CsSrTlCl6 (P312)

CsSrTlCl6 was built from CsPbTlCl6 (P312) by replacing Pb by Sr.

How was it computed?
We optimised the atoms and lattice with plane-wave r2SCAN in our DFT code, keeping the symmetry. We then ran G0W0@HSE06 (VASP) on the result. For comparison we relaxed it with PBEsol (our DFT code).

Computing times, on virtual CPUs of a shared Intel Xeon server
Method | k-points | One run
r2SCAN (our DFT code) | 4×4×4 | 61 s on 1 CPU
PBEsol (our DFT code) | 4×4×4 | 47 s on 1 CPU
r2SCAN+SOC (our DFT code) | 4×4×4 | 1.8 min on 2 CPUs
mTASK (VASP) | 4×4×4 | not given
HSE12 (VASP) | 2×2×2 | not given
HSE06 (our DFT code) | 2×2×2 | 59 s on 1 CPU
G0W0@HSE06 (VASP) | 2×2×2 | not given
evGW@r2SCAN (VASP) | 2×2×2 | not given
G0W0+BSE (VASP) | 4×4×3 | not given
One run is the wall time to compute the 9-atom cell from scratch, at fixed geometry with those k-points, plus any analysis of its bands, orbitals and charges, which differs between methods. The time of a method with +BSE in its name includes its semilocal bands and screening, but not the run whose gap it borrows.

The G0W0@HSE06 gap is rough, as its basis and k-mesh aren't fully converged. Spin-orbit coupling is left out of the properties listed below, though the crystal holds Tl.

Where are the atoms?
data_CsSrTlCl6
_symmetry_space_group_name_H-M 'P312'
_symmetry_Int_Tables_number 149
_cell_length_a 7.237
_cell_length_b 7.237
_cell_length_c 7.569
_cell_angle_alpha 90
_cell_angle_beta 90
_cell_angle_gamma 120
loop_
_atom_site_label
_atom_site_fract_x
_atom_site_fract_y
_atom_site_fract_z
Cl1 0.0294 0.3851 0.2976
Cs1 0 0 0
Tl1 0.3333 0.6667 0.5
Sr1 0.6667 0.3333 0.5

What does the calculation predict?
Property | r2SCAN | G0W0@HSE06 | PBEsol
Band gap (eV) | 3.06 | 5.52 | 2.66
Formation energy (eV/atom) | −1.856 | n/a | −1.653
Volume per atom (Å³) | 38.15 | n/a | 36.96
Bulk modulus (GPa) | n/a | n/a | 12

In r2SCAN the gap is nearly direct; the valence edge is mainly Cl p; the conduction edge is mainly Cl p and Tl s. evGW@r2SCAN tends to overestimate gaps. The self-consistent evGW@r2SCAN in the program VASP gives a band gap of 6.06 eV. Local-orbital vdW-DF-cx in the program SIESTA has no result, as it relaxes the crystal to another structure. Excitons were added by the Bethe-Salpeter equation (G0W0+BSE, in VASP), on r2SCAN bands moved rigidly to the gap of G0W0@HSE06. In tests, such excitons' binding energies lay 10 to 90% above those of published calculations. The ions are held still. In a polar crystal their screening weakens the real binding, at times severalfold if it is well under 1 eV. The equation's k-mesh and limited bands can put its refractive index 5% off, or 10% near the absorption edge. Too narrow a borrowed gap puts the excitons too low by as much, and an index too high. In G0W0+BSE, the lowest direct exciton's binding energy is 2.06 eV, the lowest bright exciton's energy is 3.78 eV and the mean refractive index at 589 nm is 1.66. The binding energy counts from the smallest direct gap, and that exciton is dark or weak.

What is known of its stability?
At 0 K, r2SCAN finds a vibration that is very soft or unstable.